Relaxed structures: LiZnSb

The amount of S in LiZnSb was varied, by putting it in place of one Sb atom in cells of 24 and 12 atoms. In each cell the atoms and the lattice relaxed.

LiZnSb (P63mc), relaxed in PBEsol (VASP):
{"group": "P6_3mc", "cell": {"a": 4.398, "c": 7.099}, "sites": [["Li", "2a", 0, 0, 0.1748], ["Sb", "2b", "1/3", "2/3", 0.3947], ["Zn", "2b", "1/3", "2/3", 0.0115]]}

S substituting for Sb in LiZnSb (P63mc), 12.5% S, relaxed in PBEsol (VASP):
24
Lattice="-4.3739 -0.0006 -7.0254 4.3755 0.0166 -7.0266 -4.3899 -7.6013 0.0102" pbc="T T T"
Li -2.303 -3.858 -12.689
Li -4.395 -7.436 -12.63
S -4.394 -5.064 -11.419
Sb -2.191 -1.246 -11.282
Zn -2.299 -6.251 -10.509
Zn 0.003 -2.515 -10.459
Li 0.001 -0.069 -9.252
Li -2.111 -3.748 -9.233
Sb -6.556 -6.329 -7.777
Sb -2.221 -6.319 -7.776
Sb -4.373 -2.57 -7.844
Sb 0.003 -2.509 -7.702
Zn -0.014 -5.066 -7.052
Zn -2.243 -1.269 -6.962
Zn 2.245 -1.261 -6.959
Zn -4.391 -5.037 -6.905
Li -0.002 0.004 -5.821
Li -2.108 -3.863 -5.673
Sb -2.184 -1.251 -4.259
Sb -4.389 -5.072 -4.219
Zn -2.102 -6.267 -3.49
Zn 0.004 -2.643 -3.533
Li 0.003 -0.011 -2.361
Li -2.253 -3.763 -2.206

S substituting for Sb in LiZnSb (P63mc), 25% S, relaxed in PBEsol (VASP):
12
Lattice="-2.1991 -3.809 0 -2.1995 3.8092 0 0 0 -13.4815" pbc="T T T"
Zn -2.199 -1.27 -13.272
Li 0 0 -12.055
S -2.199 -1.27 -10.836
Zn -2.2 1.27 -10.388
Li 0 0 -9.017
Sb -2.199 1.27 -7.617
Zn -2.199 -1.27 -6.783
Li -2.199 3.809 -5.591
Sb -2.199 -1.27 -4.059
Zn -2.199 1.27 -3.232
Li 0 0 -2.099
Sb -2.199 1.27 -0.497
